Relaxed structures: SrAl2HfO6

In SrAl2HfO6, every Al atom was replaced by Sc, Ti or Ru. Each began in the structure of SrAl2HfO6, and the atoms and the lattice relaxed within its symmetry.

SrRu2HfO6 (R32), held on the lattice of SrAl2HfO6, spin-polarized, relaxed in PBEsol (VASP):
{"group": "R32", "cell": {"a": 5.252, "c": 12.726}, "sites": [["Hf", "3a", 0, 0, 0], ["O", "9d", 0, 0.3739, 0], ["O", "9e", 0, 0.5768, 0.5], ["Ru", "6c", 0, 0, 0.252], ["Sr", "3b", 0, 0, 0.5]]}
